Cubic Ag8S3O from first principles

This crystal was derived from Cu2O (Pn-3m) by replacing Cu by Ag, then replacing 75% of the O by S in an ordered pattern.

Method
Structure relaxed by PBEsol in a DFT program. Also run on that structure: the hybrid r2SCAN0+D4. Relaxed separately: the machine-learned potential SevenNet-l3i5.

Computing times, on virtual CPUs of a shared Intel Xeon (Granite Rapids) server
Method | k-points | One run
PBEsol | 5×5×5 | 2 min on 1 CPU
r2SCAN0+D4 | 3×3×3 | 4.1 min on 2 CPUs
SevenNet-l3i5 | n/a | under 1 s on 1 CPU
One run is the wall time to compute the 12-atom cell from scratch, at fixed geometry with those k-points, plus any analysis of its bands, orbitals and charges, which differs between methods.

A machine-learned potential finds that this structure, once disturbed, distorts and gains at least 29 meV per atom. The formation energy's elemental references include the S8 molecule.

Structure
The crystal is cubic (F-43m). Its primitive cell in POSCAR format:
Ag8S3O
1.0
5.1802 0 5.1802
0 5.1802 5.1802
0 -5.1802 5.1802
S O Ag
3 1 8
Direct
0.5 0.25 0.75
0.5 0.75 0.25
0 0 0
0 0.5 0.5
0.2364 0.3818 0.1454
0.25 0.875 0.625
0.7636 0.8546 0.6182
0.75 0.375 0.125
0.2364 0.3818 0.6182
0.25 0.875 0.125
0.7636 0.3818 0.6182
0.75 0.875 0.125

Stability
At 0 K, PBEsol finds it unstable, with imaginary vibration at the zone centre (down to 37i cm⁻¹). In PBEsol it is unstable against its elements.

Properties
Property | Method and value
Band gap (eV) | PBEsol gives 1.14, r2SCAN0+D4 gives 3.23
Formation energy (eV/atom) | PBEsol gives 0.043, SevenNet-l3i5 gives −0.005
Volume per atom (Å³) | PBEsol gives 23.17, SevenNet-l3i5 gives 24.95
Harmonic-mean electron mass (m_e) | PBEsol gives 0.384
Harmonic-mean hole mass (m_e) | PBEsol gives 0.50

In PBEsol the gap is direct in this ordered cell; the valence edge is mainly Ag d, S p and Ag s; the conduction edge is mainly Ag s, Ag d and S s.